Crystal record: CuMnSe2 (P3m1)

This crystal was modelled from CuFeSe2 (P3m1; itself made from ZnSe by substitution) by replacing Fe by Mn.

Structure relaxed by PBE in the program VASP. Relaxed separately: the machine-learned potential PET-OMat-S.

Computing times, on virtual CPUs of a shared server
Method | k-points | One run
PBE (VASP) | 12×12×6 | 3.1 min on 2 CPUs
PET-OMat-S | n/a | under 1 s on 1 CPU
One run is the wall time to compute the 4-atom cell from scratch, at fixed geometry with those k-points, plus any analysis of its bands, orbitals and charges, which differs between methods.

The density of states is a broadened average over interpolated bands, and can be 20% or more from the value at the Fermi level itself. The formation energy's elemental references include antiferromagnetic fcc Mn. The Fermi velocity is from interpolated bands, which at times puts it 10 to 20% too low. The spins were started parallel, and another order may lie lower.

The crystal is trigonal, P3m1 (No. 156), with a = 3.973 Å, c = 6.625 Å. Its sites are Mn 1c (2/3, 1/3, 0.515); Cu 1b (1/3, 2/3, 0.992); Se 1b (1/3, 2/3, 0.363), 1c (2/3, 1/3, 0.881).

Property | Method and value
Formation energy (eV/atom) | PBE gives −0.283, PET-OMat-S gives −0.290
Spin moment per atom (μB) | PBE gives 1.05
Volume per atom (Å³) | PBE gives 22.63, PET-OMat-S gives 22.43
Bulk modulus (GPa) | PET-OMat-S gives 59
Density of states at E_F (states/eV per atom) | PBE gives 0.54
Mean Fermi velocity (10⁵ m/s) | PBE gives 3.6

It has no band gap in PBE, and the states at the Fermi level are mainly Se p, Cu d and Mn d.

At 0 K, PET-OMat-S finds no imaginary vibration in a supercell of 32 atoms.